Relaxed structures: In3Al2P5

Films of In3Al2P5 were cut with (100) or (110) faces. Each has the bulk's composition, and bare surfaces. Indices refer to the conventional cell of the ordered crystal (C2/m). On the cubic axes of the simpler crystal in which Al and In aren't told apart, (100) is of the type {211} and (110) is of the type {321}. The in-plane lattice was held at the bulk's, and all atoms relaxed.

In3Al2P5 (C2/m), relaxed in PBEsol (our DFT code):
{"group": "C2/m", "cell": {"a": 12.458, "b": 3.725, "c": 9.244, "beta": 120.08}, "sites": [["Al", "4i", 0.1943, 0, 0.7961], ["In", "2a", 0, 0, 0], ["In", "4i", 0.0992, 0.5, 0.3904], ["P", "2c", 0, 0, 0.5], ["P", "4i", 0.1182, 0.5, 0.9058], ["P", "4i", 0.2097, 0, 0.29]]}

In3Al2P5 (C2/m), relaxed in LDA (CP2K):
{"group": "C2/m", "cell": {"a": 12.397, "b": 3.707, "c": 9.193, "beta": 120.07}, "sites": [["Al", "4i", 0.1945, 0, 0.7962], ["In", "2a", 0, 0, 0], ["In", "4i", 0.0993, 0.5, 0.3906], ["P", "2c", 0, 0, 0.5], ["P", "4i", 0.118, 0.5, 0.9055], ["P", "4i", 0.2098, 0, 0.29]]}

The (100) surface of In3Al2P5 (C2/m), 16.2 Å film, relaxed in PBEsol (our DFT code):
30
Lattice="9.2443 0 0 0 3.725 0 0 0 28.3033" pbc="T T F"
P 4.504 1.863 6.488
P 1.541 0 7.3
Al 0.197 1.863 7.359
In 5.895 0 7.588
P 7.512 1.863 8.585
In 3.308 1.863 8.742
In 0.148 0 9.825
P 4.743 0 10.129
P 1.803 1.863 10.893
Al 6.158 1.863 10.983
P 7.649 0 11.794
Al 3.172 0 12.058
In 0.025 1.863 13.037
P 4.637 1.863 12.987
P 1.62 0 14.152
In 6.243 0 14.152
In 3.216 1.863 15.266
P 7.848 1.863 15.316
Al 0.069 0 16.245
P 4.836 0 16.509
Al 6.327 1.863 17.32
P 1.438 1.863 17.41
P 7.742 0 18.174
In 3.093 0 18.478
In 9.177 1.863 19.562
P 4.973 1.863 19.718
In 6.59 0 20.715
Al 3.043 1.863 20.945
P 1.7 0 21.003
P 7.981 1.863 21.816

The (100) surface of In3Al2P5 (C2/m), 16.2 Å film, relaxed in r2SCAN (our DFT code):
30
Lattice="9.2808 0 0 0 3.7444 0 0 0 28.3033" pbc="T T F"
P 4.582 1.872 6.433
Al 0.282 1.872 7.215
P 1.585 0 7.258
In 5.989 0 7.516
P 7.645 1.872 8.416
In 3.383 1.872 8.688
In 0.143 0 9.752
P 4.832 0 10.079
P 1.835 1.872 10.82
Al 6.154 1.872 11.05
P 7.715 0 11.762
Al 3.202 0 11.994
In 0.061 1.872 13.018
P 4.65 1.872 13.004
P 1.627 0 14.152
In 6.267 0 14.152
In 3.193 1.872 15.285
P 7.885 1.872 15.3
Al 0.051 0 16.309
P 4.819 0 16.541
Al 6.381 1.872 17.254
P 1.418 1.872 17.483
P 7.703 0 18.224
In 3.11 0 18.551
In 9.151 1.872 19.615
P 4.889 1.872 19.888
In 6.545 0 20.787
P 1.668 0 21.045
Al 2.971 1.872 21.088
P 7.953 1.872 21.87

The (100) surface of In3Al2P5 (C2/m), 16.2 Å film, relaxed in LDA (CP2K):
30
Lattice="9.1923 0 0 0 3.7069 0 0 0 28.3033" pbc="T T F"
P 4.457 1.853 6.533
P 1.521 0 7.359
Al 0.19 1.853 7.38
In 5.854 0 7.616
P 7.465 1.853 8.595
In 3.287 1.853 8.783
In 0.141 0 9.837
P 4.72 0 10.151
P 1.784 1.853 10.917
Al 6.123 1.853 11.003
P 7.605 0 11.802
Al 3.15 0 12.068
In 0.024 1.853 13.043
P 4.609 1.853 12.993
P 1.611 0 14.152
In 6.207 0 14.152
In 3.198 1.853 15.26
P 7.806 1.853 15.31
Al 0.073 0 16.235
P 4.81 0 16.501
Al 6.292 1.853 17.3
P 1.438 1.853 17.386
P 7.695 0 18.153
In 3.082 0 18.467
In 9.128 1.853 19.521
P 4.949 1.853 19.708
In 6.561 0 20.687
P 1.701 0 20.945
Al 3.032 1.853 20.923
P 7.958 1.853 21.77

The (110) surface of In3Al2P5 (C2/m), 14.1 Å film, relaxed in PBEsol (our DFT code):
40
Lattice="6.5016 0.0001 0 -2.0633 8.109 0 0 0 26.3851" pbc="T T F"
P 1.39 0.573 6.177
In 3.28 5.104 6.497
P 4.126 2.708 7.241
In 5.759 0.762 7.542
P 0.859 4.735 7.5
Al -0.106 6.889 7.585
Al 2.186 1.719 8.108
P 4.243 6.573 8.668
In 5.396 3.857 9.19
P 1.029 8.025 9.493
In 2.072 5.531 9.688
P 0.483 1.837 9.859
Al -1.038 7.54 10.684
P 3.36 3.527 10.9
P 0.088 5.241 11.356
In 4.314 1.13 11.479
Al 1.122 2.927 11.971
P 3.662 7.167 12.291
P 1.93 0.657 12.896
In 4.414 4.621 12.969
In 1.19 6.409 13.416
P 5.737 2.263 13.49
P 1.941 3.863 14.094
Al -2.02 8.102 14.414
In 3.353 1.79 14.906
P -0.987 5.788 15.029
P 2.243 7.502 15.485
Al 0.139 3.489 15.701
P 0.682 1.083 16.526
In 3.531 5.498 16.697
P 4.574 3.004 16.892
In 0.207 7.173 17.195
P 1.36 4.457 17.717
Al 5.481 1.202 18.278
In 1.908 2.159 18.843
Al -0.792 4.141 18.801
P 4.744 6.294 18.885
P 3.541 0.213 19.144
In 2.323 5.925 19.888
P -0.225 2.348 20.208
